Relaxed structures: MgZnO2

One point defect at a time was put into strained MgZnO2: Mg vacancy; Zn vacancy. The perfect cell has 32 atoms. Its lattice was held, and the atoms relaxed.

MgZnO2 (Pmn21), under +0.8% of biaxial strain in the (001) plane ({0001} on the underlying hexagonal axes), relaxed in PBE (Quantum ESPRESSO):
{"group": "Pmn2_1", "cell": {"a": 3.328, "b": 5.719, "c": 5.191}, "sites": [["Mg", "2a", 0, 0.0835, 0.9986], ["O", "2a", 0, 0.0774, 0.3836], ["O", "2a", 0, 0.4164, 0.884], ["Zn", "2a", 0, 0.4136, 0.4944]]}

A neutral Mg vacancy in MgZnO2 (Pmn21), under +0.8% of biaxial strain in the (001) plane ({0001} on the underlying hexagonal axes), 32-atom cell, spin-polarized, relaxed in PBE (Quantum ESPRESSO):
31
Lattice="0 5.7186 5.1913 0 -5.7186 5.1913 6.6566 0 5.1913" pbc="T T T"
Mg 1.664 -0.464 2.745
O 3.381 0.466 3.17
Mg 0.029 -5.269 5.23
Zn 1.664 -2.369 5.229
Mg 3.36 0.503 5.183
Zn 1.664 3.4 5.247
O 1.664 -0.446 5.347
O 0.009 -3.338 5.809
O 3.319 -3.338 5.809
O 4.99 -0.458 5.789
O 3.344 2.404 5.8
Zn 3.337 -3.347 7.816
Mg 4.972 -0.495 7.769
Zn 0.01 2.348 7.811
Zn 3.318 2.348 7.811
Zn 6.648 2.372 7.816
O 4.997 -2.385 8.387
O 6.604 0.466 8.361
O 1.664 3.298 8.365
O 4.988 3.334 8.387
O 1.664 -2.605 8.498
O 3.49 0.558 8.467
Zn 5.014 -2.366 10.407
Mg 3.299 0.45 10.422
Mg 6.625 0.503 10.374
Zn 4.971 3.353 10.407
O 4.995 -0.458 10.98
O 6.641 2.404 10.992
O 1.664 -0.459 11.092
Mg 5.013 -0.495 12.961
O 6.495 0.558 13.658

A neutral Zn vacancy in MgZnO2 (Pmn21), under +0.8% of biaxial strain in the (001) plane ({0001} on the underlying hexagonal axes), 32-atom cell, spin-polarized, relaxed in PBE (Quantum ESPRESSO):
31
Lattice="0 5.7186 5.1913 0 -5.7186 5.1913 6.6566 0 5.1913" pbc="T T T"
Mg 1.69 -0.484 2.591
O 0 0.197 3.24
O 3.336 0.463 3.193
Mg 0 -5.249 5.235
Zn 1.672 -2.351 5.239
Mg 0 0.483 5.169
Mg 3.335 0.473 5.188
Zn 1.639 3.341 5.203
O 0 -3.301 5.569
O 3.333 -3.339 5.8
O 4.986 -0.452 5.795
O 1.673 -0.433 5.797
O 0 2.386 5.828
O 3.324 2.38 5.8
Zn 3.317 -3.361 7.805
Mg 4.967 -0.484 7.783
Mg 1.657 -0.449 7.785
Zn 3.34 2.357 7.805
Zn 0 2.358 7.867
O 4.974 -2.402 8.394
O 0 0.435 8.406
O 3.321 0.463 8.384
O 1.683 3.317 8.394
O 1.872 -2.28 8.464
O 4.784 3.438 8.464
Zn 4.985 -2.351 10.431
Mg 3.321 0.473 10.38
Zn 5.018 3.341 10.395
O 1.67 -0.452 10.986
O 4.983 -0.433 10.989
Mg 5 -0.449 12.976
